Relaxed structures: Ta4WTi2C7

In Ta4WTi2C7, every Ti atom was replaced by Zr or Hf. Each began in the structure of Ta4WTi2C7, and the atoms and the lattice relaxed within its symmetry.

Ta4WZr2C7 (Cm), relaxed in PBE (VASP):
{"group": "Cm", "cell": {"a": 13.965, "b": 3.192, "c": 7.835, "beta": 111.99}, "sites": [["C", "2a", 0.0736, 0.5, 0.2244], ["C", "2a", 0.1484, 0, 0.9379], ["C", "2a", 0.2177, 0.5, 0.6439], ["C", "2a", 0.2864, 0, 0.3584], ["C", "2a", 0.3539, 0.5, 0.0709], ["C", "2a", 0.4228, 0, 0.7747], ["C", "2a", 0.4972, 0.5, 0.4899], ["Ta", "2a", 0.1484, 0, 0.4315], ["Ta", "2a", 0.2165, 0.5, 0.1471], ["Ta", "2a", 0.2859, 0, 0.8545], ["Ta", "2a", 0.4255, 0, 0.2878], ["W", "2a", 0.3538, 0.5, 0.5681], ["Zr", "2a", 0.0709, 0.5, 0.7105], ["Zr", "2a", 0.499, 0.5, 0.0006]]}

Ta4WHf2C7 (Cm), relaxed in r2SCAN (VASP):
{"group": "Cm", "cell": {"a": 13.887, "b": 3.174, "c": 7.785, "beta": 112.07}, "sites": [["C", "2a", 0.0726, 0.5, 0.2212], ["C", "2a", 0.1464, 0, 0.9349], ["C", "2a", 0.2159, 0.5, 0.6444], ["C", "2a", 0.2864, 0, 0.3573], ["C", "2a", 0.3551, 0.5, 0.0707], ["C", "2a", 0.4249, 0, 0.7786], ["C", "2a", 0.4986, 0.5, 0.4933], ["Hf", "2a", 0.0702, 0.5, 0.7108], ["Hf", "2a", 0.4993, 0.5, 0.0009], ["Ta", "2a", 0.1494, 0, 0.4315], ["Ta", "2a", 0.2169, 0.5, 0.1469], ["Ta", "2a", 0.2861, 0, 0.8531], ["Ta", "2a", 0.4256, 0, 0.2894], ["W", "2a", 0.3526, 0.5, 0.567]]}

Ta4WHf2C7 (Cm), relaxed in PBE (VASP):
{"group": "Cm", "cell": {"a": 13.915, "b": 3.182, "c": 7.805, "beta": 112.02}, "sites": [["C", "2a", 0.0725, 0.5, 0.2213], ["C", "2a", 0.1466, 0, 0.9351], ["C", "2a", 0.2164, 0.5, 0.6441], ["C", "2a", 0.2864, 0, 0.3581], ["C", "2a", 0.3551, 0.5, 0.0707], ["C", "2a", 0.4247, 0, 0.7776], ["C", "2a", 0.4984, 0.5, 0.4933], ["Hf", "2a", 0.0707, 0.5, 0.7111], ["Hf", "2a", 0.4993, 0.5, 0.0005], ["Ta", "2a", 0.1483, 0, 0.4313], ["Ta", "2a", 0.2167, 0.5, 0.1471], ["Ta", "2a", 0.2861, 0, 0.8541], ["Ta", "2a", 0.4257, 0, 0.2883], ["W", "2a", 0.3532, 0.5, 0.5672]]}

Ta4WZr2C7 (Cm), held on the lattice of Ta4WTi2C7, relaxed in r2SCAN (VASP):
{"group": "Cm", "cell": {"a": 13.641, "b": 3.122, "c": 7.644, "beta": 111.98}, "sites": [["C", "2a", 0.0733, 0.5, 0.2239], ["C", "2a", 0.1483, 0, 0.9377], ["C", "2a", 0.2175, 0.5, 0.644], ["C", "2a", 0.2862, 0, 0.3583], ["C", "2a", 0.354, 0.5, 0.0708], ["C", "2a", 0.4232, 0, 0.7752], ["C", "2a", 0.4977, 0.5, 0.4902], ["Ta", "2a", 0.1476, 0, 0.4321], ["Ta", "2a", 0.2163, 0.5, 0.148], ["Ta", "2a", 0.2859, 0, 0.8545], ["Ta", "2a", 0.4257, 0, 0.2869], ["W", "2a", 0.3545, 0.5, 0.5672], ["Zr", "2a", 0.0708, 0.5, 0.7111], ["Zr", "2a", 0.499, 0.5, 0.9999]]}

Ta4WZr2C7 (Cm), held on the lattice of Ta4WTi2C7, relaxed in PBE (VASP):
{"group": "Cm", "cell": {"a": 13.662, "b": 3.129, "c": 7.66, "beta": 111.98}, "sites": [["C", "2a", 0.0731, 0.5, 0.2232], ["C", "2a", 0.1482, 0, 0.9375], ["C", "2a", 0.2178, 0.5, 0.6436], ["C", "2a", 0.2862, 0, 0.359], ["C", "2a", 0.3541, 0.5, 0.071], ["C", "2a", 0.4232, 0, 0.7748], ["C", "2a", 0.4976, 0.5, 0.4911], ["Ta", "2a", 0.1463, 0, 0.432], ["Ta", "2a", 0.2159, 0.5, 0.1479], ["Ta", "2a", 0.2859, 0, 0.8553], ["Ta", "2a", 0.4263, 0, 0.286], ["W", "2a", 0.3554, 0.5, 0.5676], ["Zr", "2a", 0.0711, 0.5, 0.7117], ["Zr", "2a", 0.4989, 0.5, 0.9994]]}
